Tetragonal Mo2RuAl5 from first principles

Mo2RuAl5 was modelled from Mo2AgAl5 (P4/mmm; itself made from W2CuAl5 by substitution) by replacing Ag by Ru.

Structure relaxed by PBEsol in a DFT program. Relaxed separately: the machine-learned potential PET-MAD-S 1.6 and r2SCAN.

Computing times, on virtual CPUs of a shared Intel Xeon (Granite Rapids) server
Method | k-points | One run
PBEsol | 10×10×5 | 42 s on 1 CPU
r2SCAN | 10×10×5 | 20 s on 1 CPU
PET-MAD-S 1.6 | n/a | under 1 s on 1 CPU
One run is the wall time to compute the 8-atom cell from scratch, at fixed geometry with those k-points, plus any analysis of its bands, orbitals and charges, which differs between methods.

The density of states is a broadened average over interpolated bands, and can be 20% or more from the value at the Fermi level itself. PBEsol: This metal's phonons change too much with the k-mesh or smearing to give.

The crystal is tetragonal (P4/mmm). Its primitive cell in JSON:
{"lattice_angstrom": [[3.7893, 0.0, 0.0], [0.0, 3.7893, 0.0], [0.0, 0.0, 8.1744]], "species": ["Al", "Al", "Al", "Al", "Al", "Mo", "Mo", "Ru"], "fractional": [[0.0, 0.5, 0.2582], [0.5, 0.0, 0.7418], [0.5, 0.0, 0.2582], [0.0, 0.5, 0.7418], [0.5, 0.5, 0.0], [0.0, 0.0, 0.0], [0.5, 0.5, 0.5], [0.0, 0.0, 0.5]]}

At 0 K, PBEsol finds an imaginary vibration in a supercell of 144 atoms, which may only come from too few k-points.

Property | PBEsol | PET-MAD-S 1.6 | r2SCAN
Formation energy (eV/atom) | −0.158 | −0.215 | −0.204
Volume per atom (Å³) | 14.67 | 14.81 | 14.78
Bulk modulus (GPa) | 166 | 153 | 169
Density of states at E_F (states/eV per atom) | 0.68 | n/a | 0.61
Shear modulus (GPa) | 65 | 67 | 73

It has no band gap in PBEsol, and the states at the Fermi level are mainly Mo d and Ru d.